Crystal record: AgCuAu2 (P4/mmm)

This crystal was derived from AgCuZn2 (P4/mmm; itself made from CuZn by substitution) by replacing Zn by Au.

PBE: plane-wave DFT (VASP), gave the structure

Computing times, on virtual CPUs of a shared server
Method | k-points | One run
PBE (VASP) | 12×12×6 | not given
MS2 (GPAW) | 12×12×6 | 4.4 min on 6 CPUs
One run is the wall time to compute the 4-atom cell from scratch, at fixed geometry with those k-points, plus any analysis of its bands, orbitals and charges, which differs between methods.

The density of states is a broadened average over interpolated bands, and can be 20% or more from the value at the Fermi level itself. The Fermi velocity is from interpolated bands, which at times puts it 10 to 20% too low.

Tetragonal, P4/mmm (No. 123), with a = 2.936 Å, c = 7.613 Å
Cu 1b (0, 0, 1/2)
Au 2h (1/2, 1/2, 0.273)
Ag 1a (0, 0, 0)

Property | PBE
Formation energy (eV/atom) | −0.063
Volume per atom (Å³) | 16.41
Density of states at E_F (states/eV per atom) | 0.29
Highest phonon at Γ (cm⁻¹) | 182
Mean Fermi velocity (10⁵ m/s) | 10.7

It has no band gap in PBE. The machine-learned potential SevenNet-0 has no result, as it relaxes the parent to another structure.

At 0 K, PBE finds no imaginary vibration at the zone centre.